Relaxed structures: CaCuO2

In CaCuO2, every Cu atom was replaced by Cr, Mn or Ni. Each began in the structure of CaCuO2, and the atoms and the lattice relaxed within its symmetry.

CaCuO2 (P4/mmm), relaxed in r2SCAN (VASP):
{"group": "P4/mmm", "cell": {"a": 3.843, "c": 3.17}, "sites": [["Ca", "1a", 0, 0, 0], ["Cu", "1d", 0.5, 0.5, 0.5], ["O", "2e", 0, 0.5, 0.5]]}

CaCuO2 (P4/mmm), relaxed in r2SCAN-L (VASP):
{"group": "P4/mmm", "cell": {"a": 3.852, "c": 3.163}, "sites": [["Ca", "1a", 0, 0, 0], ["Cu", "1d", 0.5, 0.5, 0.5], ["O", "2e", 0, 0.5, 0.5]]}

CaCrO2 (P4/mmm), spin-polarized, not the ground state, unstable to distortion according to a learned potential, relaxed in r2SCAN (VASP):
{"group": "P4/mmm", "cell": {"a": 3.916, "c": 3.158}, "sites": [["Ca", "1a", 0, 0, 0], ["Cr", "1d", 0.5, 0.5, 0.5], ["O", "2e", 0, 0.5, 0.5]]}

CaCrO2 (P4/mmm), spin-polarized, not the ground state, unstable to distortion according to a learned potential, relaxed in PBEsol (VASP):
{"group": "P4/mmm", "cell": {"a": 3.83, "c": 3.188}, "sites": [["Ca", "1a", 0, 0, 0], ["Cr", "1d", 0.5, 0.5, 0.5], ["O", "2e", 0, 0.5, 0.5]]}

CaCrO2 (P4/mmm), spin-polarized, not the ground state, unstable to distortion according to a learned potential, relaxed in r2SCAN-L (VASP):
{"group": "P4/mmm", "cell": {"a": 3.9, "c": 3.153}, "sites": [["Ca", "1a", 0, 0, 0], ["Cr", "1d", 0.5, 0.5, 0.5], ["O", "2e", 0, 0.5, 0.5]]}

CaCrO2 (P4/mmm), spin-polarized, not the ground state, unstable to distortion according to a learned potential, relaxed in LDA (SIESTA) (doubtful):
{"group": "P4/mmm", "cell": {"a": 3.751, "c": 3.095}, "sites": [["Ca", "1a", 0, 0, 0], ["Cr", "1d", 0.5, 0.5, 0.5], ["O", "2e", 0, 0.5, 0.5]]}

CaMnO2 (P4/mmm), spin-polarized, not the ground state, unstable to distortion according to a learned potential, relaxed in r2SCAN (VASP):
{"group": "P4/mmm", "cell": {"a": 3.88, "c": 3.227}, "sites": [["Ca", "1a", 0, 0, 0], ["Mn", "1d", 0.5, 0.5, 0.5], ["O", "2e", 0, 0.5, 0.5]]}

CaMnO2 (P4/mmm), spin-polarized, not the ground state, unstable to distortion according to a learned potential, relaxed in PBEsol (VASP):
{"group": "P4/mmm", "cell": {"a": 3.804, "c": 3.205}, "sites": [["Ca", "1a", 0, 0, 0], ["Mn", "1d", 0.5, 0.5, 0.5], ["O", "2e", 0, 0.5, 0.5]]}

CaMnO2 (P4/mmm), spin-polarized, not the ground state, unstable to distortion according to a learned potential, relaxed in r2SCAN-L (VASP):
{"group": "P4/mmm", "cell": {"a": 3.847, "c": 3.239}, "sites": [["Ca", "1a", 0, 0, 0], ["Mn", "1d", 0.5, 0.5, 0.5], ["O", "2e", 0, 0.5, 0.5]]}

CaMnO2 (P4/mmm), spin-polarized, not the ground state, unstable to distortion according to a learned potential, relaxed in LDA (SIESTA):
{"group": "P4/mmm", "cell": {"a": 3.769, "c": 3.129}, "sites": [["Ca", "1a", 0, 0, 0], ["Mn", "1d", 0.5, 0.5, 0.5], ["O", "2e", 0, 0.5, 0.5]]}

CaNiO2 (P4/mmm), spin-polarized, relaxed in r2SCAN (VASP):
{"group": "P4/mmm", "cell": {"a": 3.766, "c": 3.205}, "sites": [["Ca", "1a", 0, 0, 0], ["Ni", "1d", 0.5, 0.5, 0.5], ["O", "2e", 0, 0.5, 0.5]]}

CaNiO2 (P4/mmm), spin-polarized, relaxed in PBEsol (VASP):
{"group": "P4/mmm", "cell": {"a": 3.742, "c": 3.184}, "sites": [["Ca", "1a", 0, 0, 0], ["Ni", "1d", 0.5, 0.5, 0.5], ["O", "2e", 0, 0.5, 0.5]]}

CaNiO2 (P4/mmm), spin-polarized, relaxed in WC (GPAW):
{"group": "P4/mmm", "cell": {"a": 3.744, "c": 3.185}, "sites": [["Ca", "1a", 0, 0, 0], ["Ni", "1d", 0.5, 0.5, 0.5], ["O", "2e", 0, 0.5, 0.5]]}

CaNiO2 (P4/mmm), spin-polarized, relaxed in r2SCAN-L (VASP):
{"group": "P4/mmm", "cell": {"a": 3.768, "c": 3.2}, "sites": [["Ca", "1a", 0, 0, 0], ["Ni", "1d", 0.5, 0.5, 0.5], ["O", "2e", 0, 0.5, 0.5]]}

CaNiO2 (P4/mmm), spin-polarized, relaxed in LDA (SIESTA):
{"group": "P4/mmm", "cell": {"a": 3.709, "c": 3.115}, "sites": [["Ca", "1a", 0, 0, 0], ["Ni", "1d", 0.5, 0.5, 0.5], ["O", "2e", 0, 0.5, 0.5]]}

CaCrO2 (P4/mmm), held on the lattice of CaCuO2, spin-polarized, relaxed in r2SCAN (VASP):
{"group": "P4/mmm", "cell": {"a": 3.843, "c": 3.171}, "sites": [["Ca", "1a", 0, 0, 0], ["Cr", "1d", 0.5, 0.5, 0.5], ["O", "2e", 0, 0.5, 0.5]]}

CaCrO2 (P4/mmm), held on the lattice of CaCuO2, spin-polarized, relaxed in PBEsol (VASP):
{"group": "P4/mmm", "cell": {"a": 3.824, "c": 3.153}, "sites": [["Ca", "1a", 0, 0, 0], ["Cr", "1d", 0.5, 0.5, 0.5], ["O", "2e", 0, 0.5, 0.5]]}

CaCrO2 (P4/mmm), held on the lattice of CaCuO2, spin-polarized, relaxed in r2SCAN-L (VASP):
{"group": "P4/mmm", "cell": {"a": 3.852, "c": 3.163}, "sites": [["Ca", "1a", 0, 0, 0], ["Cr", "1d", 0.5, 0.5, 0.5], ["O", "2e", 0, 0.5, 0.5]]}

CaCrO2 (P4/mmm), held on the lattice of CaCuO2, spin-polarized, relaxed in LDA (SIESTA) (doubtful):
{"group": "P4/mmm", "cell": {"a": 3.792, "c": 3.09}, "sites": [["Ca", "1a", 0, 0, 0], ["Cr", "1d", 0.5, 0.5, 0.5], ["O", "2e", 0, 0.5, 0.5]]}
